Relaxed structures: Ti3MnRh2

In Ti3MnRh2, one Ti atom in 12 (14-fold site) was replaced by Zr, Mo or W. All runs used one cell of 24 atoms, in which the atoms and the lattice relaxed.

Ti3MnRh2 (P4/mmm), relaxed in r2SCAN:
{"group": "P4/mmm", "cell": {"a": 3.047, "c": 9.114}, "sites": [["Mn", "1d", 0.5, 0.5, 0.5], ["Rh", "2h", 0.5, 0.5, 0.1668], ["Ti", "1a", 0, 0, 0], ["Ti", "2g", 0, 0, 0.3458]]}

Ti3MnRh2 (P4/mmm), relaxed in PBEsol:
{"group": "P4/mmm", "cell": {"a": 3.017, "c": 9.103}, "sites": [["Mn", "1d", 0.5, 0.5, 0.5], ["Rh", "2h", 0.5, 0.5, 0.1683], ["Ti", "1a", 0, 0, 0], ["Ti", "2g", 0, 0, 0.3464]]}

Ti3MnRh2 (P4/mmm), relaxed in r2SCAN+SOC:
{"group": "P4/mmm", "cell": {"a": 3.048, "c": 9.113}, "sites": [["Mn", "1d", 0.5, 0.5, 0.5], ["Rh", "2h", 0.5, 0.5, 0.1668], ["Ti", "1a", 0, 0, 0], ["Ti", "2g", 0, 0, 0.3458]]}

Ti3MnRh2 (P4/mmm), relaxed in HSE06:
{"group": "P4/mmm", "cell": {"a": 3.047, "c": 9.049}, "sites": [["Mn", "1d", 0.5, 0.5, 0.5], ["Rh", "2h", 0.5, 0.5, 0.1648], ["Ti", "1a", 0, 0, 0], ["Ti", "2g", 0, 0, 0.3462]]}

Ti3MnRh2 (P4/mmm), relaxed in HSE12s:
{"group": "P4/mmm", "cell": {"a": 3.045, "c": 9.041}, "sites": [["Mn", "1d", 0.5, 0.5, 0.5], ["Rh", "2h", 0.5, 0.5, 0.1643], ["Ti", "1a", 0, 0, 0], ["Ti", "2g", 0, 0, 0.3459]]}

Zr substituting for Ti (14-fold site) in Ti3MnRh2 (P4/mmm), 1 in 12, relaxed in r2SCAN:
{"group": "I4mm", "cell": {"a": 6.137, "c": 18.307}, "sites": [["Mn", "8c", 0.2464, 0.2464, 0.7518], ["Rh", "8c", 0.2451, 0.2451, 0.5814], ["Rh", "8c", 0.2499, 0.2499, 0.4168], ["Ti", "2a", 0, 0, 0.3292], ["Ti", "2a", 0, 0, 0.4991], ["Ti", "2a", 0, 0, 0.6736], ["Ti", "2a", 0, 0, 0.8275], ["Ti", "2a", 0, 0, 0.9979], ["Ti", "4b", 0, 0.5, 0.1737], ["Ti", "4b", 0, 0.5, 0.3279], ["Ti", "4b", 0, 0.5, 0.4996], ["Zr", "2a", 0, 0, 0.1702]]}

Zr substituting for Ti (14-fold site) in Ti3MnRh2 (P4/mmm), 1 in 12, relaxed in PBEsol:
{"group": "I4mm", "cell": {"a": 6.082, "c": 18.238}, "sites": [["Mn", "8c", 0.2463, 0.2463, 0.7518], ["Rh", "8c", 0.2449, 0.2449, 0.5819], ["Rh", "8c", 0.2499, 0.2499, 0.9163], ["Ti", "2a", 0, 0, 0.3291], ["Ti", "2a", 0, 0, 0.4988], ["Ti", "2a", 0, 0, 0.6739], ["Ti", "2a", 0, 0, 0.8274], ["Ti", "2a", 0, 0, 0.9984], ["Ti", "4b", 0, 0.5, 0.1738], ["Ti", "4b", 0, 0.5, 0.3277], ["Ti", "4b", 0, 0.5, 0.4995], ["Zr", "2a", 0, 0, 0.1705]]}

Zr substituting for Ti (14-fold site) in Ti3MnRh2 (P4/mmm), 1 in 12, relaxed in r2SCAN+SOC:
{"group": "I4mm", "cell": {"a": 6.14, "c": 18.294}, "sites": [["Mn", "8c", 0.2463, 0.2463, 0.7518], ["Rh", "8c", 0.2452, 0.2452, 0.5814], ["Rh", "8c", 0.2499, 0.2499, 0.4169], ["Ti", "2a", 0, 0, 0.3293], ["Ti", "2a", 0, 0, 0.4992], ["Ti", "2a", 0, 0, 0.6735], ["Ti", "2a", 0, 0, 0.8275], ["Ti", "2a", 0, 0, 0.9979], ["Ti", "4b", 0, 0.5, 0.1737], ["Ti", "4b", 0, 0.5, 0.3279], ["Ti", "4b", 0, 0.5, 0.4996], ["Zr", "2a", 0, 0, 0.1702]]}

Zr substituting for Ti (14-fold site) in Ti3MnRh2 (P4/mmm), 1 in 12, relaxed in HSE06:
{"group": "I4mm", "cell": {"a": 6.133, "c": 18.202}, "sites": [["Mn", "8c", 0.2465, 0.2465, 0.7517], ["Rh", "8c", 0.2455, 0.2455, 0.5807], ["Rh", "8c", 0.2497, 0.2497, 0.4177], ["Ti", "2a", 0, 0, 0.3289], ["Ti", "2a", 0, 0, 0.4993], ["Ti", "2a", 0, 0, 0.6736], ["Ti", "2a", 0, 0, 0.8271], ["Ti", "2a", 0, 0, 0.9976], ["Ti", "4b", 0, 0.5, 0.174], ["Ti", "4b", 0, 0.5, 0.3276], ["Ti", "4b", 0, 0.5, 0.4998], ["Zr", "2a", 0, 0, 0.1701]]}

Mo substituting for Ti (14-fold site) in Ti3MnRh2 (P4/mmm), 1 in 12, relaxed in r2SCAN:
{"group": "I4mm", "cell": {"a": 6.104, "c": 18.204}, "sites": [["Mn", "8c", 0.2498, 0.2498, 0.7498], ["Mo", "2a", 0, 0, 0.1773], ["Rh", "8c", 0.2442, 0.2442, 0.5828], ["Rh", "8c", 0.247, 0.247, 0.9165], ["Ti", "2a", 0, 0, 0.0062], ["Ti", "2a", 0, 0, 0.3257], ["Ti", "2a", 0, 0, 0.4956], ["Ti", "2a", 0, 0, 0.6731], ["Ti", "2a", 0, 0, 0.828], ["Ti", "4b", 0, 0.5, 0.1715], ["Ti", "4b", 0, 0.5, 0.3275], ["Ti", "4b", 0, 0.5, 0.4998]]}

Mo substituting for Ti (14-fold site) in Ti3MnRh2 (P4/mmm), 1 in 12, relaxed in PBEsol:
{"group": "I4mm", "cell": {"a": 5.928, "c": 18.88}, "sites": [["Mn", "8c", 0.249, 0.249, 0.2501], ["Mo", "2a", 0, 0, 0.179], ["Rh", "8c", 0.248, 0.248, 0.5862], ["Rh", "8c", 0.2487, 0.2487, 0.913], ["Ti", "2a", 0, 0, 0.0009], ["Ti", "2a", 0, 0, 0.3265], ["Ti", "2a", 0, 0, 0.4982], ["Ti", "2a", 0, 0, 0.6744], ["Ti", "2a", 0, 0, 0.8257], ["Ti", "4b", 0, 0.5, 0.1735], ["Ti", "4b", 0, 0.5, 0.3258], ["Ti", "4b", 0, 0.5, 0.4997]]}

Mo substituting for Ti (14-fold site) in Ti3MnRh2 (P4/mmm), 1 in 12, relaxed in r2SCAN+SOC:
{"group": "I4mm", "cell": {"a": 6.105, "c": 18.201}, "sites": [["Mn", "8c", 0.2498, 0.2498, 0.7498], ["Mo", "2a", 0, 0, 0.1773], ["Rh", "8c", 0.2443, 0.2443, 0.5827], ["Rh", "8c", 0.247, 0.247, 0.9166], ["Ti", "2a", 0, 0, 0.0061], ["Ti", "2a", 0, 0, 0.3258], ["Ti", "2a", 0, 0, 0.4956], ["Ti", "2a", 0, 0, 0.6731], ["Ti", "2a", 0, 0, 0.828], ["Ti", "4b", 0, 0.5, 0.1715], ["Ti", "4b", 0, 0.5, 0.3275], ["Ti", "4b", 0, 0.5, 0.4997]]}

Mo substituting for Ti (14-fold site) in Ti3MnRh2 (P4/mmm), 1 in 12, relaxed in HSE06:
{"group": "I4mm", "cell": {"a": 6.106, "c": 18.048}, "sites": [["Mn", "8c", 0.248, 0.248, 0.7499], ["Mo", "2a", 0, 0, 0.178], ["Rh", "8c", 0.2418, 0.2418, 0.5816], ["Rh", "8c", 0.2464, 0.2464, 0.9175], ["Ti", "2a", 0, 0, 0.0103], ["Ti", "2a", 0, 0, 0.3226], ["Ti", "2a", 0, 0, 0.494], ["Ti", "2a", 0, 0, 0.6735], ["Ti", "2a", 0, 0, 0.8287], ["Ti", "4b", 0, 0.5, 0.1713], ["Ti", "4b", 0, 0.5, 0.3273], ["Ti", "4b", 0, 0.5, 0.4998]]}

W substituting for Ti (14-fold site) in Ti3MnRh2 (P4/mmm), 1 in 12, relaxed in r2SCAN:
{"group": "I4mm", "cell": {"a": 6.107, "c": 18.195}, "sites": [["Mn", "8c", 0.249, 0.249, 0.2496], ["Rh", "8c", 0.2462, 0.2462, 0.5831], ["Rh", "8c", 0.2473, 0.2473, 0.9167], ["Ti", "2a", 0, 0, 0.0042], ["Ti", "2a", 0, 0, 0.327], ["Ti", "2a", 0, 0, 0.4965], ["Ti", "2a", 0, 0, 0.6727], ["Ti", "2a", 0, 0, 0.8277], ["Ti", "4b", 0, 0.5, 0.1717], ["Ti", "4b", 0, 0.5, 0.3277], ["Ti", "4b", 0, 0.5, 0.4996], ["W", "2a", 0, 0, 0.1764]]}

W substituting for Ti (14-fold site) in Ti3MnRh2 (P4/mmm), 1 in 12, relaxed in PBEsol:
{"group": "I4mm", "cell": {"a": 5.927, "c": 18.914}, "sites": [["Mn", "8c", 0.2488, 0.2488, 0.25], ["Rh", "8c", 0.2486, 0.2486, 0.5868], ["Rh", "8c", 0.2489, 0.2489, 0.9128], ["Ti", "2a", 0, 0, 0.0004], ["Ti", "2a", 0, 0, 0.3265], ["Ti", "2a", 0, 0, 0.4982], ["Ti", "2a", 0, 0, 0.6744], ["Ti", "2a", 0, 0, 0.8258], ["Ti", "4b", 0, 0.5, 0.1739], ["Ti", "4b", 0, 0.5, 0.3259], ["Ti", "4b", 0, 0.5, 0.4995], ["W", "2a", 0, 0, 0.1779]]}

W substituting for Ti (14-fold site) in Ti3MnRh2 (P4/mmm), 1 in 12, relaxed in r2SCAN+SOC:
{"group": "I4mm", "cell": {"a": 6.107, "c": 18.197}, "sites": [["Mn", "8c", 0.2491, 0.2491, 0.2496], ["Rh", "8c", 0.2462, 0.2462, 0.5831], ["Rh", "8c", 0.2474, 0.2474, 0.9167], ["Ti", "2a", 0, 0, 0.0042], ["Ti", "2a", 0, 0, 0.3269], ["Ti", "2a", 0, 0, 0.4965], ["Ti", "2a", 0, 0, 0.6728], ["Ti", "2a", 0, 0, 0.8277], ["Ti", "4b", 0, 0.5, 0.1718], ["Ti", "4b", 0, 0.5, 0.3277], ["Ti", "4b", 0, 0.5, 0.4996], ["W", "2a", 0, 0, 0.1763]]}

W substituting for Ti (14-fold site) in Ti3MnRh2 (P4/mmm), 1 in 12, relaxed in HSE06:
{"group": "I4mm", "cell": {"a": 6.108, "c": 18.045}, "sites": [["Mn", "8c", 0.2486, 0.2486, 0.7497], ["Rh", "8c", 0.2435, 0.2435, 0.5818], ["Rh", "8c", 0.2463, 0.2463, 0.9178], ["Ti", "2a", 0, 0, 0.0083], ["Ti", "2a", 0, 0, 0.3237], ["Ti", "2a", 0, 0, 0.4944], ["Ti", "2a", 0, 0, 0.6734], ["Ti", "2a", 0, 0, 0.8283], ["Ti", "4b", 0, 0.5, 0.1715], ["Ti", "4b", 0, 0.5, 0.3275], ["Ti", "4b", 0, 0.5, 0.4996], ["W", "2a", 0, 0, 0.1776]]}

W substituting for Ti (14-fold site) in Ti3MnRh2 (P4/mmm), 1 in 12, relaxed in HSE12s:
{"group": "I4mm", "cell": {"a": 6.106, "c": 18.016}, "sites": [["Mn", "8c", 0.2484, 0.2484, 0.7497], ["Rh", "8c", 0.2431, 0.2431, 0.5815], ["Rh", "8c", 0.2464, 0.2464, 0.918], ["Ti", "2a", 0, 0, 0.0089], ["Ti", "2a", 0, 0, 0.3234], ["Ti", "2a", 0, 0, 0.4942], ["Ti", "2a", 0, 0, 0.6733], ["Ti", "2a", 0, 0, 0.8287], ["Ti", "4b", 0, 0.5, 0.1712], ["Ti", "4b", 0, 0.5, 0.3276], ["Ti", "4b", 0, 0.5, 0.4996], ["W", "2a", 0, 0, 0.1776]]}
